Relaxed structures: K2P3

One point defect at a time was put into K2P3: K vacancy (8-fold site); K interstitial. The perfect cell has 40 atoms. Its lattice was held, and the atoms relaxed.

K2P3 (Fddd), relaxed in r2SCAN+D3(BJ):
{"group": "Fddd", "origin": 2, "cell": {"a": 8.214, "b": 14.603, "c": 18.534}, "sites": [["K", "16g", 0.125, 0.125, 0.261], ["K", "16g", 0.125, 0.125, 0.4991], ["P", "16f", 0.125, 0.272, 0.125], ["P", "32h", 0.1027, 0.3013, 0.3769]]}

A neutral K vacancy (8-fold site) in K2P3 (Fddd), 40-atom cell, spin-polarized, relaxed in r2SCAN:
39
Lattice="-8.3409 0 0 0 -7.4016 -9.3391 0 -7.4016 9.3391" pbc="T T T"
K -4.128 -7.402 -6.998
K -8.315 -7.404 -6.773
P -4.375 -4.79 -4.761
P -3.951 -10.022 -4.705
P -2.079 -8.952 -4.657
P -6.267 -5.819 -4.736
P -8.121 -4.776 -4.687
P -0.214 -10.025 -4.631
K -4.154 -7.331 -2.55
K -6.256 -11.102 -2.351
K -0.118 -7.229 -2.315
K -2.085 -11.102 -2.102
K -6.256 -3.701 -2.114
P -6.425 -13.704 -0.061
P -6.086 -8.501 -0.061
P -8.294 -12.639 -0.007
P -4.217 -9.566 -0.007
P -2.361 -6.333 0.039
P -4.216 -5.271 0.041
P -8.295 -2.13 0.041
P -1.81 -1.068 0.039
P -1.822 -13.715 0.069
P -2.348 -8.49 0.069
P -6.086 -6.342 0.071
P -6.426 -1.06 0.071
K -6.256 -11.102 2.065
K -2.085 -3.701 2.089
K -2.085 -11.102 2.329
K -0.042 -7.401 2.341
K -6.256 -3.701 2.339
K -4.196 -7.4 2.567
P -8.136 -10.013 4.578
P -6.245 -8.984 4.603
P -0.219 -4.782 4.634
P -4.39 -10.027 4.652
P -2.091 -5.851 4.682
P -3.957 -4.778 4.708
K -0.016 -7.472 6.789
K -4.052 -7.574 7.024

A neutral K vacancy (8-fold site) in K2P3 (Fddd), 40-atom cell, spin-polarized, relaxed in PBEsol:
39
Lattice="-8.2453 0 0 0 -7.3216 -9.2659 0 -7.3216 9.2659" pbc="T T T"
K -4.086 -7.312 -6.938
K -8.218 -7.309 -6.75
P -3.929 -9.9 -4.659
P -6.189 -5.787 -4.695
P -4.302 -4.75 -4.707
P -0.187 -9.903 -4.602
P -2.055 -8.827 -4.625
P -8.056 -4.739 -4.644
K -4.108 -7.249 -2.5
K -6.184 -10.982 -2.328
K -0.115 -7.136 -2.306
K -2.061 -10.982 -2.119
K -6.184 -3.661 -2.138
P -6.327 -13.543 -0.064
P -6.041 -8.422 -0.064
P -8.198 -12.474 -0.013
P -4.17 -9.491 -0.013
P -2.304 -6.255 0.045
P -4.163 -5.187 0.037
P -8.205 -2.134 0.037
P -1.819 -1.067 0.045
P -1.824 -13.548 0.055
P -2.298 -8.417 0.055
P -6.034 -6.257 0.067
P -6.334 -1.065 0.067
K -6.184 -10.982 2.093
K -2.061 -3.661 2.106
K -2.061 -10.982 2.317
K -0.036 -7.331 2.328
K -6.184 -3.661 2.314
K -4.15 -7.335 2.515
P -8.066 -9.893 4.559
P -4.312 -9.904 4.622
P -6.179 -8.856 4.571
P -2.067 -5.816 4.64
P -0.194 -4.744 4.606
P -3.936 -4.741 4.663
K -0.015 -7.394 6.766
K -4.007 -7.508 6.96

A neutral K vacancy (8-fold site) in K2P3 (Fddd), 40-atom cell, spin-polarized, relaxed in r2SCAN+D3(BJ):
39
Lattice="-8.2139 0 0 0 -7.3016 -9.2669 0 -7.3016 9.2669" pbc="T T T"
K -4.076 -7.305 -6.934
K -8.197 -7.307 -6.731
P -3.919 -9.874 -4.662
P -6.174 -5.763 -4.693
P -4.281 -4.74 -4.71
P -0.183 -9.876 -4.591
P -2.048 -8.809 -4.618
P -8.029 -4.723 -4.646
K -4.085 -7.233 -2.525
K -6.16 -10.952 -2.314
K -0.102 -7.142 -2.311
K -2.053 -10.952 -2.09
K -6.16 -3.651 -2.105
P -6.311 -13.516 -0.055
P -6.01 -8.389 -0.055
P -8.178 -12.452 -0.004
P -4.143 -9.452 -0.004
P -2.282 -6.226 0.03
P -4.134 -5.165 0.024
P -8.187 -2.137 0.024
P -1.825 -1.076 0.03
P -1.832 -13.525 0.058
P -2.275 -8.38 0.058
P -6.002 -6.232 0.063
P -6.319 -1.07 0.063
K -6.16 -10.952 2.063
K -2.053 -3.651 2.089
K -2.053 -10.952 2.296
K -0.031 -7.298 2.333
K -6.16 -3.651 2.31
K -4.124 -7.296 2.536
P -8.039 -9.863 4.557
P -4.292 -9.88 4.621
P -6.147 -8.84 4.574
P -2.059 -5.795 4.649
P -0.188 -4.729 4.604
P -3.924 -4.727 4.676
K -0.022 -7.371 6.741
K -4.005 -7.462 6.955

A neutral K interstitial in K2P3 (Fddd), 40-atom cell, relaxed in r2SCAN:
41
Lattice="-8.3409 0 0 0 -7.4016 -9.3391 0 -7.4016 9.3391" pbc="T T T"
K -4.189 -7.462 -6.968
K -8.319 -7.455 -6.797
P -8.177 -4.844 -4.672
P -4.374 -4.805 -4.728
P -3.975 -9.996 -4.641
P -0.158 -10.028 -4.601
P -2.057 -8.975 -4.644
P -6.264 -5.872 -4.645
K -4.096 -7.397 -2.533
K -8.324 -7.416 -2.369
K -6.244 -11.089 -2.265
K -2.081 -3.75 -2.279
K -2.077 -11.087 -2.083
K -6.282 -3.714 -2.141
P -6.014 -8.442 -0.076
P -6.024 -6.28 -0.109
P -1.872 -13.803 -0.007
P -6.447 -13.74 -0.005
P -0.004 -12.705 -0.012
P -4.138 -5.214 -0.047
P -8.307 -2.183 0.005
P -6.438 -1.093 0.04
P -1.862 -1.149 -0.044
P -2.241 -8.441 0.142
P -2.261 -6.288 0.087
P -4.133 -9.494 0.194
K -6.306 -11.098 2.143
K -2.149 -11.56 2.247
K -8.101 -7.039 2.153
K -2.09 -3.667 2.181
K -6.221 -3.547 2.334
K -4.574 -7.086 2.526
K -2.138 -8.606 3.423
P -6.304 -8.999 4.622
P -0.154 -4.774 4.642
P -8.182 -10.104 4.711
P -2.086 -5.783 4.732
P -4.002 -4.745 4.745
P -4.412 -10.068 4.807
K -8.288 -7.406 6.811
K -4.196 -7.41 7.032

A neutral K interstitial in K2P3 (Fddd), 40-atom cell, relaxed in PBEsol:
41
Lattice="-8.2453 0 0 0 -7.3216 -9.2659 0 -7.3216 9.2659" pbc="T T T"
K -4.143 -7.389 -6.918
K -8.226 -7.378 -6.787
P -8.105 -4.813 -4.653
P -4.311 -4.783 -4.7
P -3.949 -9.871 -4.598
P -0.13 -9.893 -4.569
P -2.033 -8.842 -4.603
P -6.198 -5.852 -4.601
K -4.046 -7.319 -2.474
K -8.234 -7.333 -2.345
K -2.061 -3.71 -2.26
K -6.169 -10.967 -2.237
K -6.214 -3.683 -2.151
K -2.05 -10.96 -2.092
P -5.974 -8.36 -0.065
P -5.983 -6.195 -0.124
P -6.346 -13.58 -0.008
P -1.878 -13.648 -0.027
P -0.005 -12.549 -0.015
P -4.095 -5.126 -0.044
P -8.21 -2.189 -0.003
P -1.868 -1.158 -0.041
P -6.337 -1.096 0.029
P -2.213 -6.198 0.097
P -4.085 -9.408 0.2
P -2.188 -8.354 0.153
K -8.002 -6.935 2.143
K -2.137 -11.454 2.22
K -6.238 -10.982 2.152
K -2.062 -3.623 2.198
K -6.144 -3.499 2.309
K -4.514 -7 2.464
K -2.113 -8.516 3.399
P -6.229 -8.88 4.573
P -0.124 -4.725 4.619
P -8.1 -9.99 4.699
P -2.056 -5.737 4.703
P -3.974 -4.704 4.702
P -4.349 -9.963 4.781
K -8.192 -7.331 6.785
K -4.149 -7.332 6.964

A neutral K interstitial in K2P3 (Fddd), 40-atom cell, relaxed in r2SCAN+D3(BJ):
41
Lattice="-8.2139 0 0 0 -7.3016 -9.2669 0 -7.3016 9.2669" pbc="T T T"
K -4.123 -7.362 -6.915
K -8.194 -7.355 -6.763
P -4.291 -4.766 -4.688
P -0.127 -9.868 -4.568
P -3.937 -9.84 -4.604
P -2.024 -8.82 -4.607
P -6.175 -5.83 -4.601
P -8.081 -4.799 -4.64
K -4.031 -7.295 -2.496
K -8.201 -7.313 -2.345
K -2.049 -3.704 -2.256
K -6.143 -10.931 -2.223
K -2.045 -10.93 -2.07
K -6.189 -3.669 -2.13
P -5.947 -8.338 -0.065
P -5.957 -6.179 -0.097
P -1.872 -13.606 -0.025
P -6.322 -13.543 -0.011
P -0.005 -12.512 -0.015
P -4.069 -5.122 -0.04
P -8.184 -2.179 -0.003
P -6.316 -1.093 0.029
P -1.865 -1.148 -0.046
P -2.169 -8.344 0.106
P -2.193 -6.193 0.105
P -4.064 -9.384 0.207
K -6.215 -10.953 2.132
K -2.13 -11.405 2.224
K -7.962 -6.946 2.183
K -2.054 -3.613 2.175
K -6.119 -3.503 2.301
K -4.519 -6.976 2.518
K -2.114 -8.489 3.325
P -6.21 -8.86 4.591
P -0.121 -4.712 4.623
P -8.082 -9.963 4.678
P -2.05 -5.72 4.693
P -3.961 -4.684 4.72
P -4.326 -9.932 4.769
K -8.169 -7.309 6.758
K -4.132 -7.312 6.95
